Crystal record: Ti3NbCN3 (Amm2)

This crystal was derived from Zr3NbCN3 (Amm2; itself made from ZrN by substitution) by replacing Zr by Ti.

How was it computed?
r2SCAN: meta-GGA DFT (our DFT code), gave the structure
PBEsol: plane-wave DFT (our DFT code), relaxed for itself
PET-OMat-S: machine-learned potential, relaxed for itself

Computing times, on virtual CPUs of a shared AMD EPYC server
Method | k-points | One run
r2SCAN (our DFT code) | 12×8×8 | 90 s on 1 CPU
PBEsol (our DFT code) | 12×8×8 | 48 s on 1 CPU
LAK (VASP) | 12×8×8 | not given
TM (VASP) | 12×8×8 | not given
PET-OMat-S | n/a | under 1 s on 1 CPU
One run is the wall time to compute the 8-atom cell from scratch, at fixed geometry with those k-points, plus any analysis of its bands, orbitals and charges, which differs between methods.

The formation energy's elemental references include diamond-cubic C. The density of states is a broadened average over interpolated bands, and can be 20% or more from the value at the Fermi level itself.

Where are the atoms?
Orthorhombic, Amm2 (No. 38), with a = 3.035 Å, b = 6.092 Å, c = 8.626 Å
C 2a (0, 0, 0.997)
N 2a (0, 0, 0.503), 4e (1/2, 0.258, 0.250)
Ti 2a (0, 0, 0.756), 4e (1/2, 0.247, 0.001)
Nb 2a (0, 0, 0.244)

What does the calculation predict?
Property | Method and value
Formation energy (eV/atom) | r2SCAN gives −1.574, PBEsol gives −1.541, PET-OMat-S gives −1.389
Volume per atom (Å³) | r2SCAN gives 9.97, PBEsol gives 9.76, PET-OMat-S gives 10.13
Bulk modulus (GPa) | r2SCAN gives 293, PBEsol gives 299, PET-OMat-S gives 264
Density of states at E_F (states/eV per atom) | r2SCAN gives 0.34, PBEsol gives 0.35
Shear modulus (GPa) | r2SCAN gives 195, PBEsol gives 196, PET-OMat-S gives 159
Debye temperature from elasticity (K) | r2SCAN gives 869, PBEsol gives 870, PET-OMat-S gives 789
Highest phonon at Γ (cm⁻¹) | PBEsol gives 697, PET-OMat-S gives 676

It has no band gap in r2SCAN, and the states at the Fermi level are mainly Ti d and Nb d.

What is known of its stability?
At 0 K, PBEsol finds no imaginary vibration at the zone centre.